Crystal record: NbVCr4 (Pmma)

NbVCr4 was built from NbCr2 (Fd-3m) by making a 2 + 2 superlattice of Nb and V (001) planes.

Method
r2SCAN: meta-GGA DFT (VASP), gave the structure
PBEsol: plane-wave DFT (VASP), relaxed for itself

Computing times, on virtual CPUs of a shared Intel Xeon server
Method | k-points | One run
r2SCAN (VASP) | 7×7×5 | 4 min on 4 CPUs
PBEsol (VASP) | 7×7×5 | 2.4 min on 4 CPUs
One run is the wall time to compute the 12-atom cell from scratch, at fixed geometry with those k-points, plus any analysis of its bands, orbitals and charges, which differs between methods.

The properties listed below are for a state with no moment on Cr. Optical values are for the mean permittivity over polarisations, from direct transitions, broadened by 0.1 eV or more, and lack excitons, local fields and phonons. They have a k-mesh of their own (10×10×8), which can leave them a few per cent off. Free electrons have Gaussian fillings of 0.2 eV here, and an assumed damping of 0.1 eV. In tests on known metals, the reflectance of orange or red light was typically 5 points off, but up to 30 in coloured ones such as copper and gold. In tests on known crystals, the index and extinction at 193 nm were typically 0.1 off, and at times 0.6. The density of states is a broadened average over interpolated bands, and can be 20% or more from the value at the Fermi level itself.

Structure
The crystal is orthorhombic (Pmma). Its primitive cell in extended XYZ format, in Å:
12
Lattice="0 -4.7981 0 -4.7832 0 0 0 0 -6.7852" pbc="T T T"
Cr -1.175 0 -5.887
Cr -3.608 -2.399 -2.594
Cr -2.392 -1.2 -4.241
Cr 0 -3.599 -0.848
Cr -3.608 0 -5.887
Cr -1.175 -2.399 -2.594
Cr -2.392 -3.599 -4.241
Cr 0 -1.2 -0.848
V 0 -2.399 -5.054
V 0 0 -3.428
Nb -2.392 0 -1.726
Nb -2.392 -2.399 -6.755

Properties
Formation energy (eV/atom): r2SCAN gives 0.200, PBEsol gives 0.015
Volume per atom (Å³): r2SCAN gives 12.98, PBEsol gives 12.81
Reflectance at 589 nm (%): r2SCAN gives 66.1, PBEsol gives 67.2
Refractive index at 589 nm: r2SCAN gives 4.96, PBEsol gives 4.74
Extinction coefficient at 193 nm: r2SCAN gives 2.67, PBEsol gives 2.71
Density of states within 0.4 eV of E_F (states/eV per atom): r2SCAN gives 1.10, PBEsol gives 1.19

It has no band gap in r2SCAN, and the states at the Fermi level are mainly Cr d and V d.

Stability
In r2SCAN it is unstable against its elements.